Magnetic moments of SrHoNiAs2 (Cmc21)

The starting structure is that of Sr2CdAs2 (Cmc21), with the Sr on one of its sites replaced by Ho, and Cd replaced by Ni.

VASP relaxed the atoms and the lattice in PBE, with PBE PAW potentials (Ni_pv, As, Sr_sv, Ho_3), a 520 eV cutoff, Gaussian smearing of 0.1 eV and 6×4×6 k-points along the computed cell's own vectors. The spins are collinear and spin–orbit coupling is left out, so no moment has an orbital part. An atom's moment is the part within a sphere round it, so the atoms' moments needn't add up to the cell's.

Computing times, on virtual CPUs of a shared Intel Xeon server
Method | k-points | Work | Runs | Total CPU time
PBE (VASP) | 6×4×6 | 1 cell of 10 atoms, relaxed | 7 | 7.1 h
A total includes any relaxation, mostly from another method's geometry, and further runs for band edges, spin states, other properties or references, whose cells and meshes can differ.

The 4f electrons of Ho are frozen in the core, as in Ho³⁺, so no computed moment includes theirs. By Hund's rules the free ion has 10 μB, from spin and orbit together, and a crystal's field can lower that. The PBE formation energy is against the pure elements, each relaxed by the same method, and has no fitted corrections. In a test on known compounds, such values lay typically 0.05 eV per atom from measured enthalpies, and over 0.18 in one case of ten. It doesn't show whether the crystal is stable against other compounds.

The crystal is orthorhombic (Cmc21). Its 10-atom cell in JSON:
{"lattice_angstrom": [[4.1716, 0.0, 0.0], [0.0, 0.0, 6.9827], [2.0858, -8.0323, 0.0]], "species": ["Ni", "Ni", "As", "As", "As", "As", "Sr", "Sr", "Ho", "Ho"], "fractional": [[0.9183, 0.5741, 0.1633], [0.0817, 0.0741, 0.8367], [0.9374, 0.9353, 0.1251], [0.3503, 0.4952, 0.2995], [0.6497, 0.9952, 0.7005], [0.0626, 0.4353, 0.8749], [0.2848, 0.9057, 0.4304], [0.7152, 0.4057, 0.5696], [0.4785, 0.2239, 0.0431], [0.5215, 0.7239, 0.9569]]}

Spin moments in μB, without the 4f electrons of Ho, in the same order of atoms:
PBE: 0.00 0.00 0.00 0.00 0.00 0.00 0.00 0.00 0.00 0.00

Net spin moment of the 10-atom cell, without the 4f electrons of Ho: PBE gives 0.00 μB
Formation energy: PBE gives −1.023 eV/atom
Volume: PBE gives 23.40 Å³ per atom

In PBE the state given has no atom with a moment of 0.1 μB or more, and no gap or one of under 0.1 eV. Its spins started with sizes of 1.5 μB on Ni. The crystal was first relaxed from a start with parallel spins, and two other patterns of signs were then tried at that geometry. Both ended with much the same moments as the first. An order that wasn't tried may lie lower. The relaxation kept the symmetry of the atoms and their starting spins. Any distortions of under 0.02 Å were then averaged out.